Relaxed structures from a DFT study of Ag on C's site in C (Fd-3m)

They can include metastable forms and reference structures, such as a clean host or a free molecule. Learned potentials proposed many of the starting structures, and made any amorphous part.

A periodic cell (AgC279, atomic moments summing to 2.3 μB), relaxed in r2SCAN:
280
Lattice="0 -7.1195 10.6792 -7.1195 -10.6792 0 10.6792 0 -7.1195" pbc="T T T"
Ag 4.005 -10.235 -6.674
C 9.301 -1.379 -6.696
C 4.892 -7.553 -5.787
C 6.676 -5.78 -5.784
C 8.451 -4.007 -5.784
C 8.444 -0.444 -5.787
C 2.908 -9.138 -5.579
C 2.181 -10.213 -4.852
C 3.983 -8.41 -4.852
C 5.783 -6.671 -4.895
C 7.564 -4.894 -4.893
C 5.782 -3.114 -4.894
C 9.345 -3.117 -4.894
C 7.562 -1.335 -4.895
C 3.116 -11.122 -3.995
C 1.295 -9.342 -3.964
C 4.891 -9.345 -3.996
C 6.672 -7.564 -4.007
C 3.111 -7.523 -3.965
C 4.894 -5.777 -4.001
C 6.675 -4.002 -4.005
C 4.893 -2.225 -4.004
C 8.456 -2.223 -4.006
C 6.672 -0.445 -4.002
C 2.225 -12.014 -3.112
C 0.425 -10.232 -3.094
C 4.003 -10.232 -3.11
C 5.782 -8.453 -3.114
C 2.215 -8.445 -3.096
C 0.444 -6.671 -3.112
C 4 -6.652 -3.095
C 7.562 -6.675 -3.117
C 2.225 -4.889 -3.11
C 5.785 -4.89 -3.115
C 4.005 -3.113 -3.112
C 7.566 -3.113 -3.116
C 5.785 -1.336 -3.114
C 3.114 -12.907 -2.222
C -2.221 -11.124 -2.227
C 1.331 -11.124 -2.22
C 4.895 -11.122 -2.223
C -0.455 -9.343 -2.213
C 3.11 -9.341 -2.219
C 1.33 -7.559 -2.214
C 4.889 -7.559 -2.224
C -0.443 -5.782 -2.224
C 3.115 -5.772 -2.212
C 6.672 -5.783 -2.228
C 1.336 -4.005 -2.225
C 4.895 -4.002 -2.223
C 8.454 -4.004 -2.227
C 3.114 -2.223 -2.222
C 6.677 -2.224 -2.225
C 2.224 -13.795 -1.336
C 0.446 -12.015 -1.332
C 4.004 -12.009 -1.339
C -1.338 -10.233 -1.329
C 2.222 -10.233 -1.332
C 5.784 -10.233 -1.335
C 0.441 -8.452 -1.328
C 4.001 -8.452 -1.333
C 7.559 -8.454 -1.34
C -3.098 -8.446 -1.341
C -1.33 -6.67 -1.334
C 2.223 -6.669 -1.328
C 5.778 -6.674 -1.34
C 0.447 -4.894 -1.334
C 4.005 -4.889 -1.328
C 7.565 -4.894 -1.339
C 2.226 -3.115 -1.332
C 5.789 -3.114 -1.335
C 4.008 -1.334 -1.333
C 4.894 -12.893 -0.456
C 6.662 -7.564 -0.457
C 8.451 -5.785 -0.452
C 3.115 -14.682 -0.449
C 1.335 -12.905 -0.444
C -3.993 -11.122 -0.442
C -0.445 -11.124 -0.443
C 3.113 -11.123 -0.446
C -2.221 -9.341 -0.442
C 1.333 -9.343 -0.442
C 4.89 -9.344 -0.447
C -0.444 -7.561 -0.441
C 3.113 -7.563 -0.442
C -3.965 -7.524 -0.447
C -2.214 -5.773 -0.445
C 1.335 -5.783 -0.441
C 4.894 -5.785 -0.445
C -0.444 -4.006 -0.446
C 3.119 -4.005 -0.44
C 6.677 -4.007 -0.446
C 1.334 -2.233 -0.441
C 4.902 -2.228 -0.444
C 0.447 -13.796 0.445
C 4.006 -13.774 0.424
C -1.33 -12.016 0.447
C 2.223 -12.012 0.444
C 5.784 -12.009 0.44
C -3.109 -10.234 0.448
C 0.445 -10.233 0.446
C 4.001 -10.234 0.443
C -1.333 -8.451 0.448
C 2.224 -8.454 0.447
C 5.777 -8.456 0.44
C -4.852 -8.411 0.424
C -3.095 -6.653 0.444
C 0.446 -6.673 0.449
C 4.004 -6.675 0.446
C 7.545 -6.679 0.422
C -1.33 -4.89 0.446
C 2.227 -4.896 0.449
C 5.79 -4.901 0.445
C 9.345 -4.896 0.441
C 0.447 -3.12 0.447
C 4.027 -3.134 0.45
C 2.269 -1.377 0.468
C 1.337 -14.687 1.335
C -3.963 -12.944 1.339
C -0.441 -12.906 1.336
C 3.113 -12.9 1.33
C -2.217 -11.126 1.338
C 1.334 -11.122 1.334
C 4.89 -11.123 1.332
C -3.995 -9.345 1.334
C -0.444 -9.343 1.336
C 3.113 -9.344 1.335
C 6.664 -9.349 1.329
C -2.221 -7.559 1.336
C 1.335 -7.564 1.336
C 4.892 -7.566 1.333
C 8.414 -7.568 1.293
C -0.443 -5.783 1.337
C 3.116 -5.787 1.337
C 6.674 -5.79 1.33
C 10.236 -5.788 1.324
C 1.338 -4.01 1.339
C 4.907 -4.017 1.335
C -0.442 -2.235 1.334
C -5.578 -11.33 1.542
C 4.025 -15.531 2.181
C -1.33 -13.799 2.225
C 2.225 -13.792 2.224
C -3.096 -12.022 2.233
C 0.446 -12.012 2.224
C 4.002 -12.012 2.222
C -1.332 -10.233 2.227
C 2.224 -10.234 2.224
C 5.778 -10.238 2.222
C -3.112 -8.454 2.225
C 0.446 -8.454 2.226
C 4.003 -8.456 2.224
C 7.546 -8.464 2.215
C -1.333 -6.674 2.227
C 2.226 -6.676 2.226
C 5.783 -6.678 2.223
C 9.302 -6.697 2.18
C 0.447 -4.897 2.228
C 4.01 -4.902 2.227
C 7.564 -4.898 2.224
C 2.235 -3.133 2.235
C -6.653 -12.058 2.269
C -4.852 -10.254 2.268
C 1.326 -16.468 3.115
C -0.446 -14.683 3.114
C 3.116 -14.674 3.116
C -2.216 -12.908 3.118
C 1.332 -12.9 3.114
C 4.892 -12.901 3.112
C -0.443 -11.123 3.115
C 3.114 -11.123 3.113
C 6.662 -11.134 3.113
C 8.414 -9.385 3.112
C -2.22 -9.343 3.118
C 1.335 -9.344 3.114
C 4.892 -9.346 3.113
C -0.443 -7.563 3.116
C 3.115 -7.566 3.115
C 6.669 -7.569 3.111
C -2.226 -5.786 3.115
C 1.336 -5.787 3.117
C 4.896 -5.789 3.115
C -0.445 -4.01 3.119
C 3.12 -4.015 3.119
C -5.782 -12.945 3.155
C -3.965 -11.126 3.154
C -1.335 -15.575 4.003
C 2.182 -15.531 4.024
C -3.111 -13.797 4.005
C 0.427 -13.776 4.005
C 4.002 -13.788 4.005
C -4.886 -12.022 4.021
C -1.335 -12.01 4.007
C 2.223 -12.011 4.003
C 5.779 -12.017 4.004
C 7.543 -10.255 4.002
C -3.096 -10.235 4.023
C 0.446 -10.233 4.004
C 4.003 -10.234 4.004
C -1.333 -8.453 4.004
C 2.226 -8.455 4.004
C 5.782 -8.458 4.003
C 0.446 -6.676 4.005
C 4.006 -6.678 4.004
C 7.56 -6.676 4.002
C -1.336 -4.898 4.004
C 2.228 -4.902 4.008
C 0.448 -3.136 4.025
C -0.447 -16.463 4.893
C -2.223 -14.685 4.893
C 1.296 -14.645 4.897
C -4 -12.908 4.901
C -0.454 -12.896 4.892
C 3.112 -12.896 4.896
C -2.217 -11.122 4.903
C 1.335 -11.123 4.893
C 4.892 -11.124 4.895
C -4.005 -9.343 4.895
C -0.444 -9.344 4.893
C 3.115 -9.345 4.893
C 6.669 -9.348 4.894
C -2.227 -7.565 4.891
C 1.336 -7.566 4.894
C 4.896 -7.567 4.893
C -0.445 -5.787 4.894
C 3.118 -5.788 4.894
C 1.336 -4.017 4.905
C -3.11 -15.575 5.78
C 0.429 -15.566 5.792
C -4.892 -13.795 5.784
C -1.338 -13.792 5.785
C 2.217 -13.776 5.792
C -3.112 -12.015 5.788
C 0.442 -12.015 5.78
C 4.003 -12.01 5.787
C -1.331 -10.237 5.785
C 2.226 -10.233 5.783
C 0.446 -8.456 5.781
C 4.006 -8.456 5.782
C -1.337 -6.676 5.78
C 2.228 -6.677 5.783
C 5.789 -6.675 5.78
C 0.446 -4.901 5.788
C -2.214 -16.464 6.664
C -4 -14.682 6.667
C -0.451 -14.679 6.678
C -2.226 -12.905 6.675
C 1.332 -12.895 6.678
C -4.006 -11.123 6.673
C -0.443 -11.133 6.666
C 3.114 -11.12 6.677
C -2.229 -9.347 6.665
C 1.336 -9.347 6.67
C -0.447 -7.567 6.667
C 3.119 -7.566 6.67
C 1.338 -5.787 6.671
C -3.094 -17.352 7.545
C -4.886 -15.568 7.548
C 0.444 -10.253 7.546
C -1.343 -8.463 7.546
C -1.334 -15.571 7.565
C -3.114 -13.793 7.563
C -1.335 -12.018 7.562
C -3.117 -10.235 7.56
C 2.226 -8.454 7.562
C 0.445 -6.677 7.558
C -3.964 -16.462 8.415
C -5.783 -14.644 8.413
C -4.003 -12.897 8.449
C -2.228 -11.13 8.449
C -0.447 -9.384 8.415
C 1.333 -7.563 8.445
C -2.218 -14.679 8.453
C -4.851 -17.333 9.302
C -4.889 -13.778 9.336
C -3.116 -12.014 9.341
C -1.342 -10.251 9.336
C 0.425 -8.497 9.302
C -5.579 -16.258 10.028
C -0.651 -7.771 10.028

A periodic cell (AgC279, charge +2, atomic moments summing to 0.8 μB), relaxed in r2SCAN:
280
Lattice="0 -7.1195 10.6792 -7.1195 -10.6792 0 10.6792 0 -7.1195" pbc="T T T"
C 9.317 -1.365 -6.678
C 4.891 -7.545 -5.792
C 6.676 -5.779 -5.786
C 8.453 -4.01 -5.784
C 8.44 -0.443 -5.787
C 2.928 -9.172 -5.604
C 2.196 -10.229 -4.862
C 3.997 -8.426 -4.866
C 5.785 -6.669 -4.894
C 7.564 -4.895 -4.892
C 5.783 -3.115 -4.893
C 9.342 -3.123 -4.89
C 7.561 -1.337 -4.892
C 3.118 -11.128 -3.981
C 1.301 -9.332 -3.967
C 4.891 -9.349 -3.986
C 6.671 -7.565 -4.006
C 3.1 -7.531 -3.971
C 4.893 -5.779 -4.003
C 6.674 -4.004 -4.004
C 4.894 -2.225 -4.004
C 8.454 -2.226 -4.004
C 6.671 -0.445 -4.002
C 2.222 -12.018 -3.107
C 0.432 -10.237 -3.099
C 4.003 -10.234 -3.102
C 5.784 -8.453 -3.111
C 2.218 -8.447 -3.098
C 0.446 -6.671 -3.112
C 4.006 -6.661 -3.102
C 7.563 -6.675 -3.116
C 2.227 -4.891 -3.111
C 5.785 -4.893 -3.114
C 4.005 -3.114 -3.113
C 7.564 -3.115 -3.114
C 5.784 -1.337 -3.114
C 3.115 -12.908 -2.218
C -2.221 -11.122 -2.226
C 1.332 -11.124 -2.217
C 4.897 -11.124 -2.218
C -0.45 -9.341 -2.217
C 3.111 -9.342 -2.215
C 1.33 -7.558 -2.213
C 4.892 -7.562 -2.221
C -0.442 -5.782 -2.224
C 3.114 -5.778 -2.217
C 6.673 -5.785 -2.226
C 1.336 -4.006 -2.223
C 4.894 -4.004 -2.224
C 8.453 -4.005 -2.226
C 3.114 -2.223 -2.223
C 6.674 -2.225 -2.224
C 2.221 -13.794 -1.335
C 0.443 -12.016 -1.332
C 4.005 -12.008 -1.337
C -1.335 -10.234 -1.332
C 2.222 -10.233 -1.33
C 5.785 -10.232 -1.333
C 0.443 -8.452 -1.329
C 4.003 -8.452 -1.331
C 7.562 -8.454 -1.339
C -3.095 -8.444 -1.345
C -1.328 -6.67 -1.335
C 2.225 -6.672 -1.329
C 5.782 -6.674 -1.336
C 0.448 -4.896 -1.334
C 4.006 -4.893 -1.331
C 7.563 -4.894 -1.337
C 2.228 -3.118 -1.333
C 5.785 -3.115 -1.335
C 4.006 -1.335 -1.334
C 3.115 -14.68 -0.453
C 4.897 -12.89 -0.458
C 6.667 -7.566 -0.452
C -3.966 -7.52 -0.461
C 8.452 -5.785 -0.452
C 1.333 -12.904 -0.444
C -3.995 -11.116 -0.438
C -0.444 -11.124 -0.443
C 3.113 -11.122 -0.444
C -2.219 -9.34 -0.445
C 1.333 -9.342 -0.441
C 4.892 -9.343 -0.444
C -0.444 -7.561 -0.442
C 3.114 -7.564 -0.441
C -2.215 -5.775 -0.447
C 1.336 -5.785 -0.441
C 4.895 -5.786 -0.444
C -0.444 -4.011 -0.445
C 3.119 -4.009 -0.44
C 6.675 -4.005 -0.445
C 1.333 -2.243 -0.436
C 4.899 -2.227 -0.442
C 0.445 -13.794 0.444
C 4.004 -13.767 0.418
C -1.332 -12.015 0.446
C 2.222 -12.01 0.444
C 5.786 -12.006 0.439
Ag -6.586 -10.228 0.439
C -3.108 -10.233 0.446
C 0.444 -10.233 0.446
C 4.003 -10.232 0.444
C -1.332 -8.452 0.447
C 2.224 -8.454 0.447
C 5.781 -8.455 0.442
C -4.86 -8.407 0.424
C -3.098 -6.656 0.444
C 0.447 -6.675 0.448
C 4.005 -6.676 0.446
C 7.553 -6.674 0.43
C -1.33 -4.894 0.447
C 2.228 -4.899 0.448
C 5.788 -4.899 0.445
C 9.342 -4.892 0.437
C 0.447 -3.128 0.45
C 4.021 -3.131 0.448
C 2.255 -1.377 0.466
C 1.336 -14.684 1.333
C -0.443 -12.905 1.335
C 3.114 -12.894 1.328
C -2.218 -11.127 1.339
C 1.334 -11.121 1.335
C 4.893 -11.121 1.331
C -3.996 -9.35 1.329
C -0.444 -9.343 1.336
C 3.114 -9.343 1.335
C 6.666 -9.349 1.329
C -2.221 -7.562 1.334
C 1.336 -7.565 1.337
C 4.893 -7.566 1.334
C 8.423 -7.578 1.299
C -0.444 -5.787 1.337
C 3.117 -5.789 1.337
C 6.673 -5.788 1.332
C 10.24 -5.781 1.312
C 1.339 -4.017 1.342
C 4.905 -4.015 1.338
C -0.44 -2.247 1.34
C -3.966 -12.946 1.354
C -5.599 -11.362 1.577
C 4.019 -15.511 2.16
C -1.329 -13.798 2.225
C 2.223 -13.787 2.22
C -3.096 -12.024 2.235
C 0.445 -12.012 2.223
C 4.003 -12.008 2.221
C -1.332 -10.234 2.226
C 2.224 -10.232 2.224
C 5.78 -10.236 2.223
C -3.115 -8.454 2.225
C 0.446 -8.454 2.226
C 4.004 -8.456 2.224
C 7.551 -8.461 2.218
C -1.334 -6.676 2.227
C 2.227 -6.677 2.226
C 5.784 -6.677 2.223
C 9.318 -6.68 2.195
C 0.446 -4.902 2.229
C 4.01 -4.902 2.227
C 7.564 -4.895 2.222
C 2.234 -3.14 2.24
C -6.662 -12.075 2.288
C -4.864 -10.252 2.27
C 1.322 -16.468 3.116
C -0.444 -14.685 3.114
C 3.12 -14.663 3.109
C -2.213 -12.911 3.121
C 1.333 -12.898 3.113
C 4.895 -12.893 3.109
C -0.443 -11.123 3.115
C 3.114 -11.12 3.113
C 6.669 -11.128 3.111
C 8.422 -9.379 3.102
C -2.221 -9.345 3.116
C 1.335 -9.344 3.114
C 4.893 -9.345 3.113
C -0.444 -7.565 3.115
C 3.116 -7.566 3.114
C 6.668 -7.568 3.112
C -2.226 -5.786 3.115
C 1.337 -5.79 3.117
C 4.897 -5.789 3.115
C -0.444 -4.015 3.121
C 3.123 -4.02 3.123
C -5.775 -12.959 3.17
C -3.966 -11.14 3.156
C -1.333 -15.575 4.002
C 2.2 -15.547 4.008
C -3.109 -13.798 4.007
C 0.435 -13.782 4.001
C 4.003 -13.78 4.001
C -4.885 -12.026 4.027
C -1.331 -12.013 4.007
C 2.224 -12.009 4.003
C 5.783 -12.012 4.003
C -3.099 -10.234 4.021
C 0.446 -10.233 4.003
C 4.004 -10.234 4.003
C 7.552 -10.247 4.007
C -1.334 -8.454 4.004
C 2.226 -8.456 4.003
C 5.782 -8.457 4.004
C 0.446 -6.677 4.005
C 4.007 -6.678 4.004
C 7.557 -6.676 4.003
C -1.337 -4.898 4.006
C 2.228 -4.904 4.01
C 0.444 -3.141 4.03
C -0.448 -16.463 4.894
C -2.22 -14.685 4.893
C 1.305 -14.651 4.907
C -3.996 -12.91 4.904
C -0.447 -12.9 4.895
C 3.112 -12.894 4.895
C -2.216 -11.126 4.902
C 1.335 -11.122 4.894
C 4.894 -11.121 4.894
C -4.004 -9.345 4.897
C -0.444 -9.345 4.892
C 3.115 -9.345 4.892
C 6.67 -9.346 4.894
C -2.226 -7.565 4.891
C 1.337 -7.566 4.892
C 4.895 -7.566 4.893
C -0.445 -5.787 4.893
C 3.12 -5.789 4.893
C 1.338 -4.019 4.906
C -3.108 -15.574 5.778
C 0.433 -15.568 5.79
C -4.89 -13.794 5.784
C -1.335 -13.792 5.784
C 2.219 -13.777 5.791
C -3.109 -12.014 5.788
C 0.445 -12.012 5.783
C 4.005 -12.009 5.785
C -1.331 -10.237 5.783
C 2.227 -10.234 5.783
C 0.446 -8.456 5.78
C 4.006 -8.457 5.783
C -1.336 -6.675 5.779
C 2.228 -6.677 5.78
C 5.788 -6.675 5.78
C 0.446 -4.9 5.785
C -2.214 -16.462 6.665
C -3.995 -14.679 6.663
C -0.449 -14.678 6.678
C -2.221 -12.903 6.674
C 1.332 -12.894 6.68
C -4.003 -11.122 6.673
C -0.444 -11.129 6.669
C 3.115 -11.121 6.676
C -2.229 -9.349 6.665
C 1.336 -9.346 6.669
C -0.446 -7.567 6.664
C 3.119 -7.564 6.668
C 1.339 -5.785 6.666
C -3.096 -17.353 7.545
C -4.884 -15.562 7.54
C -1.34 -8.461 7.548
C -1.332 -15.571 7.564
C -3.11 -13.79 7.561
C -1.332 -12.016 7.562
C -3.115 -10.234 7.561
C 0.449 -10.246 7.553
C 2.228 -8.456 7.559
C 0.446 -6.675 7.552
C -3.964 -16.449 8.411
C -2.214 -14.676 8.45
C -5.776 -14.629 8.398
C -3.999 -12.892 8.445
C -2.227 -11.13 8.448
C -0.458 -9.377 8.42
C 1.334 -7.559 8.436
C -4.857 -17.334 9.296
C -4.887 -13.769 9.329
C -3.113 -12.011 9.341
C -1.339 -10.248 9.338
C 0.438 -8.482 9.318
C -5.585 -16.218 9.986
C -0.632 -7.743 10.059

A periodic cell (C128), relaxed in HSE06:
128
Lattice="7.1195 -7.1195 0 7.1195 0 7.1195 0 -7.1195 7.1195" pbc="T T T"
C 6.675 -5.784 1.335
C 4.896 -4.005 1.335
C 3.116 -2.225 1.335
C 1.336 -0.445 1.335
C 7.564 -8.454 2.225
C 5.784 -6.675 2.225
C 4.004 -4.895 2.225
C 2.224 -3.115 2.225
C 6.675 -7.564 3.115
C 4.896 -5.785 3.115
C 8.455 -5.785 3.115
C 3.116 -4.005 3.115
C 6.675 -4.005 3.115
C 1.336 -2.225 3.115
C 4.896 -2.225 3.115
C 3.116 -0.445 3.115
C 7.564 -10.234 4.005
C 5.784 -8.454 4.005
C 9.343 -8.454 4.005
C 4.004 -6.675 4.005
C 7.564 -6.675 4.005
C 2.224 -4.895 4.005
C 5.784 -4.895 4.005
C 4.004 -3.115 4.005
C 6.675 -9.344 4.895
C 4.896 -7.564 4.895
C 8.455 -7.564 4.895
C 3.116 -5.785 4.895
C 6.675 -5.785 4.895
C 10.235 -5.785 4.895
C 1.336 -4.005 4.895
C 4.896 -4.005 4.895
C 8.455 -4.005 4.895
C 3.116 -2.225 4.895
C 6.675 -2.225 4.895
C 4.895 -0.445 4.895
C 7.564 -12.014 5.785
C 5.784 -10.234 5.785
C 9.343 -10.234 5.785
C 4.004 -8.454 5.785
C 7.564 -8.454 5.785
C 11.123 -8.454 5.785
C 2.224 -6.675 5.785
C 5.784 -6.675 5.785
C 9.343 -6.674 5.785
C 4.004 -4.895 5.785
C 7.564 -4.895 5.785
C 5.784 -3.115 5.785
C 6.675 -11.124 6.674
C 4.896 -9.344 6.674
C 8.455 -9.344 6.675
C 3.116 -7.564 6.674
C 6.675 -7.564 6.674
C 10.235 -7.564 6.675
C 1.336 -5.784 6.674
C 4.896 -5.785 6.675
C 8.455 -5.785 6.675
C 12.015 -5.785 6.675
C 3.116 -4.005 6.674
C 6.675 -4.005 6.675
C 10.235 -4.005 6.675
C 4.895 -2.225 6.675
C 8.455 -2.225 6.675
C 6.675 -0.445 6.675
C 7.564 -13.794 7.564
C 5.784 -12.014 7.564
C 9.343 -12.014 7.564
C 4.004 -10.234 7.564
C 7.564 -10.234 7.564
C 11.123 -10.234 7.564
C 2.224 -8.454 7.564
C 5.784 -8.454 7.564
C 9.344 -8.454 7.564
C 12.903 -8.454 7.564
C 4.004 -6.674 7.564
C 7.564 -6.675 7.564
C 11.123 -6.675 7.564
C 5.784 -4.895 7.564
C 9.343 -4.895 7.564
C 7.564 -3.115 7.564
C 8.455 -11.124 8.454
C 6.675 -9.344 8.454
C 10.235 -9.344 8.454
C 4.895 -7.564 8.454
C 8.455 -7.564 8.454
C 12.015 -7.564 8.454
C 3.116 -5.785 8.454
C 6.675 -5.785 8.454
C 10.235 -5.785 8.454
C 4.895 -4.005 8.454
C 8.455 -4.005 8.454
C 6.675 -2.225 8.454
C 9.343 -13.794 9.344
C 7.564 -12.014 9.344
C 11.123 -12.014 9.344
C 5.784 -10.234 9.344
C 9.343 -10.234 9.344
C 12.903 -10.234 9.344
C 4.004 -8.454 9.344
C 7.563 -8.454 9.344
C 11.123 -8.454 9.344
C 5.784 -6.675 9.344
C 9.343 -6.674 9.344
C 7.564 -4.895 9.344
C 10.235 -11.124 10.234
C 8.455 -9.344 10.234
C 12.015 -9.344 10.234
C 6.675 -7.564 10.234
C 10.235 -7.564 10.234
C 4.896 -5.785 10.234
C 8.455 -5.785 10.234
C 6.675 -4.005 10.234
C 11.123 -13.794 11.124
C 9.343 -12.014 11.124
C 12.903 -12.014 11.124
C 7.564 -10.234 11.124
C 11.123 -10.234 11.124
C 5.784 -8.454 11.124
C 9.343 -8.454 11.124
C 7.564 -6.675 11.124
C 12.015 -11.124 12.014
C 10.235 -9.344 12.014
C 8.455 -7.564 12.014
C 6.675 -5.785 12.014
C 12.903 -13.794 12.904
C 11.123 -12.014 12.904
C 9.343 -10.234 12.904
C 7.564 -8.454 12.904

A periodic cell (AgC127, charge +2, net moment 1 μB), relaxed in HSE06:
128
Lattice="7.1195 -7.1195 0 7.1195 0 7.1195 0 -7.1195 7.1195" pbc="T T T"
C 4.876 -3.977 1.348
C 3.146 -2.253 1.353
C 6.492 -5.599 1.521
C 1.525 -0.678 1.578
C 4.002 -4.89 2.231
C 2.23 -3.126 2.236
C 7.576 -8.506 2.286
C 5.765 -6.667 2.257
C 6.683 -7.564 3.139
C 4.877 -5.773 3.143
C 8.457 -5.789 3.135
C 3.122 -4.002 3.116
C 6.663 -3.977 3.143
C 4.899 -2.221 3.118
C 1.343 -2.259 3.158
C 3.146 -0.454 3.152
C 7.565 -10.23 4.008
C 5.782 -8.453 4.015
C 9.35 -8.458 4.024
C 4.009 -6.672 4.005
C 7.566 -6.673 4.021
C 2.231 -4.883 3.992
C 5.784 -4.889 4.02
C 4.009 -3.111 4.008
C 6.679 -9.339 4.901
C 4.896 -7.559 4.901
C 8.46 -7.562 4.907
C 3.146 -5.768 4.865
C 6.678 -5.782 4.905
C 10.238 -5.783 4.901
C 1.343 -3.963 4.859
C 4.899 -4.001 4.899
C 8.458 -4.003 4.901
C 3.122 -2.219 4.901
C 6.663 -2.244 4.874
C 4.877 -0.449 4.874
C 7.576 -11.954 5.731
C 2.256 -6.652 5.747
C 5.782 -10.225 5.786
C 9.349 -10.215 5.781
C 11.121 -8.452 5.786
C 4.003 -8.449 5.789
C 7.564 -8.448 5.791
C 5.786 -6.671 5.791
C 9.346 -6.67 5.792
C 4.018 -4.886 5.783
C 7.567 -4.893 5.791
C 5.784 -3.121 5.786
C 1.525 -5.544 6.439
C 6.491 -0.623 6.496
C 6.684 -11.102 6.674
C 4.896 -9.338 6.679
C 8.46 -9.333 6.677
C 3.121 -7.554 6.684
C 6.677 -7.559 6.68
C 10.234 -7.561 6.678
C 4.9 -5.781 6.678
C 8.457 -5.782 6.68
C 12.008 -5.786 6.683
C 3.146 -3.969 6.663
C 6.677 -4.007 6.679
C 10.238 -4.003 6.68
C 4.876 -2.245 6.668
C 8.456 -2.236 6.686
Ag 7.635 -13.79 7.568
C 5.766 -11.983 7.57
C 9.375 -11.971 7.551
C 4.009 -10.234 7.566
C 7.566 -10.219 7.565
C 11.129 -10.227 7.57
C 2.255 -8.489 7.585
C 12.885 -8.478 7.566
C 5.786 -8.448 7.567
C 9.346 -8.448 7.569
C 4.009 -6.671 7.568
C 7.565 -6.671 7.568
C 11.119 -6.671 7.568
C 5.786 -4.893 7.569
C 9.345 -4.894 7.567
C 7.566 -3.123 7.571
C 8.456 -11.105 8.45
C 6.678 -9.334 8.457
C 10.238 -9.338 8.456
C 4.9 -7.561 8.458
C 8.457 -7.559 8.457
C 12.008 -7.555 8.454
C 3.12 -5.788 8.452
C 6.677 -5.782 8.457
C 10.234 -5.78 8.458
C 4.896 -4.004 8.457
C 8.46 -4.009 8.46
C 6.684 -2.239 8.462
C 11.123 -12.012 9.347
C 5.785 -10.22 9.35
C 9.347 -10.227 9.347
C 12.902 -10.236 9.35
C 11.124 -8.45 9.348
C 7.567 -8.448 9.346
C 5.786 -6.67 9.346
C 9.345 -6.671 9.345
C 7.564 -4.893 9.345
C 9.376 -13.809 9.39
C 7.568 -11.987 9.372
C 4.018 -8.455 9.353
C 10.235 -11.121 10.237
C 8.458 -9.338 10.235
C 12.017 -9.34 10.237
C 6.677 -7.56 10.231
C 10.238 -7.558 10.235
C 4.896 -5.782 10.235
C 8.46 -5.779 10.229
C 6.679 -4.002 10.236
C 11.129 -13.789 11.131
C 9.347 -12.011 11.132
C 12.902 -12.008 11.121
C 7.574 -10.23 11.128
C 11.125 -10.23 11.128
C 5.784 -8.453 11.116
C 9.347 -8.45 11.123
C 7.566 -6.668 11.116
C 12.016 -11.121 12.018
C 10.235 -9.34 12.019
C 8.457 -7.553 12.001
C 6.683 -5.777 11.998
C 12.884 -13.794 12.879
C 11.124 -12.011 12.908
C 9.346 -10.234 12.909
C 7.568 -8.473 12.884

A periodic cell (AgC127, charge +1, net moment 2 μB), relaxed in HSE06:
128
Lattice="7.1195 -7.1195 0 7.1195 0 7.1195 0 -7.1195 7.1195" pbc="T T T"
C 4.867 -3.981 1.334
C 3.148 -2.256 1.337
C 6.466 -5.62 1.5
C 1.551 -0.668 1.556
C 3.992 -4.893 2.225
C 2.227 -3.126 2.227
C 7.583 -8.498 2.267
C 5.742 -6.667 2.255
C 6.679 -7.565 3.122
C 4.867 -5.784 3.138
C 8.454 -5.795 3.12
C 3.114 -4.006 3.111
C 6.662 -3.987 3.131
C 1.335 -2.256 3.144
C 4.898 -2.225 3.113
C 3.148 -0.449 3.144
C 7.566 -10.235 4.002
C 5.783 -8.456 4.005
C 9.347 -8.459 4.014
C 4.005 -6.677 3.999
C 7.562 -6.677 4.008
C 2.228 -4.891 3.99
C 5.779 -4.896 4.011
C 4.005 -3.115 4.003
C 6.676 -9.345 4.893
C 4.897 -7.565 4.893
C 8.454 -7.566 4.897
C 3.149 -5.782 4.86
C 6.675 -5.785 4.896
C 10.231 -5.785 4.893
C 1.335 -3.974 4.861
C 4.898 -4.005 4.893
C 8.453 -4.006 4.894
C 3.115 -2.224 4.894
C 6.663 -2.243 4.874
C 4.868 -0.446 4.869
C 7.583 -11.972 5.738
C 2.27 -6.656 5.739
C 5.783 -10.233 5.781
C 9.347 -10.223 5.778
C 4.007 -8.455 5.782
C 7.562 -8.454 5.783
C 11.113 -8.456 5.78
C 5.785 -6.676 5.783
C 9.339 -6.675 5.783
C 4.018 -4.891 5.777
C 7.563 -4.896 5.784
C 5.78 -3.122 5.783
C 1.55 -5.565 6.446
C 6.474 -0.607 6.509
C 6.679 -11.116 6.672
C 4.897 -9.345 6.672
C 8.454 -9.341 6.671
C 3.129 -7.562 6.675
C 6.676 -7.565 6.672
C 10.227 -7.565 6.672
C 4.902 -5.784 6.672
C 8.453 -5.785 6.673
C 11.994 -5.785 6.673
C 3.148 -3.975 6.667
C 6.675 -4.008 6.673
C 10.23 -4.005 6.673
C 4.868 -2.248 6.67
C 8.454 -2.232 6.682
C 9.387 -11.975 7.544
Ag 7.622 -13.789 7.567
C 5.743 -11.984 7.57
C 4.005 -10.238 7.56
C 7.562 -10.23 7.56
C 11.125 -10.231 7.564
C 2.269 -8.496 7.58
C 5.785 -8.454 7.561
C 9.339 -8.454 7.562
C 12.866 -8.483 7.556
C 4.013 -6.675 7.562
C 7.562 -6.675 7.562
C 11.111 -6.675 7.562
C 5.786 -4.896 7.563
C 9.339 -4.896 7.562
C 7.562 -3.12 7.564
C 8.453 -11.118 8.442
C 3.129 -5.789 8.449
C 6.675 -9.342 8.451
C 10.23 -9.345 8.451
C 4.902 -7.566 8.453
C 8.453 -7.564 8.451
C 11.994 -7.564 8.452
C 6.676 -5.785 8.452
C 10.227 -5.785 8.452
C 4.897 -4.005 8.452
C 8.455 -4.009 8.453
C 6.68 -2.234 8.453
C 11.126 -12.014 9.342
C 5.779 -10.227 9.342
C 9.341 -10.236 9.341
C 12.902 -10.236 9.343
C 4.018 -8.459 9.347
C 7.563 -8.454 9.34
C 11.116 -8.457 9.344
C 5.785 -6.674 9.341
C 9.339 -6.675 9.341
C 7.562 -4.896 9.341
C 9.388 -13.813 9.384
C 7.556 -12.001 9.356
C 10.233 -11.126 10.231
C 8.453 -9.343 10.23
C 12.014 -9.345 10.232
C 6.675 -7.564 10.228
C 10.231 -7.564 10.231
C 4.897 -5.785 10.231
C 8.455 -5.784 10.227
C 6.676 -4.005 10.231
C 11.125 -13.793 11.126
C 9.341 -12.015 11.122
C 12.902 -12.013 11.12
C 7.567 -10.234 11.122
C 11.121 -10.235 11.122
C 5.78 -8.454 11.114
C 9.341 -8.455 11.122
C 7.562 -6.673 11.116
C 12.014 -11.125 12.012
C 10.233 -9.343 12.013
C 8.454 -7.555 12.003
C 6.679 -5.784 12.002
C 12.865 -13.801 12.871
C 11.116 -12.012 12.9
C 9.341 -10.234 12.902
C 7.558 -8.467 12.888
